Relaxed structures: PbGePBr

The amount of Al in PbGePBr was varied, by putting it in place of one Ge atom in cells of 32 and 16 atoms. In each cell the atoms and the lattice relaxed.

PbGePBr (Pmn21), relaxed in rev-vdW-DF2 (VASP):
{"group": "Pmn2_1", "cell": {"a": 3.869, "b": 11.436, "c": 4.613}, "sites": [["Br", "2a", 0, 0.8977, 0.4634], ["Ge", "2a", 0, 0.6016, 0.1654], ["P", "2a", 0, 0.4051, 0.9906], ["Pb", "2a", 0, 0.2108, 0.3807]]}

Al substituting for Ge in PbGePBr (Pmn21), 12.5% Al, relaxed in rev-vdW-DF2 (VASP):
32
Lattice="-7.705 -0.0079 -4.582 7.705 -0.0079 -4.582 0 -11.5174 -0.02" pbc="T T T"
Al 0 -4.753 -8.338
Pb 0 -9.145 -7.468
Br 0 -1.164 -7.03
P -1.965 -4.621 -6.944
P 1.965 -4.621 -6.944
Ge -1.929 -6.905 -6.169
Ge 1.929 -6.905 -6.169
Pb -5.851 -2.478 -5.053
Pb 5.851 -2.478 -5.053
Pb -1.973 -2.404 -5.122
Pb 1.973 -2.404 -5.122
Br -5.777 -10.35 -4.8
Br -1.93 -10.329 -4.783
Br 1.93 -10.329 -4.783
Br 5.777 -10.35 -4.8
P 0 -6.836 -4.661
P -3.837 -6.848 -4.63
P 3.837 -6.848 -4.63
Ge -3.811 -4.596 -3.819
Ge 0 -4.581 -3.838
Ge 3.811 -4.596 -3.819
Pb -3.854 -9.089 -2.85
Pb 0 -9.088 -2.869
Pb 3.854 -9.089 -2.85
Br -3.824 -1.185 -2.478
Br 0 -1.186 -2.473
Br 3.824 -1.185 -2.478
P -1.891 -4.676 -2.302
P 1.891 -4.676 -2.302
Ge -1.946 -6.94 -1.559
Ge 1.946 -6.94 -1.559
P 0 -6.921 -0.082
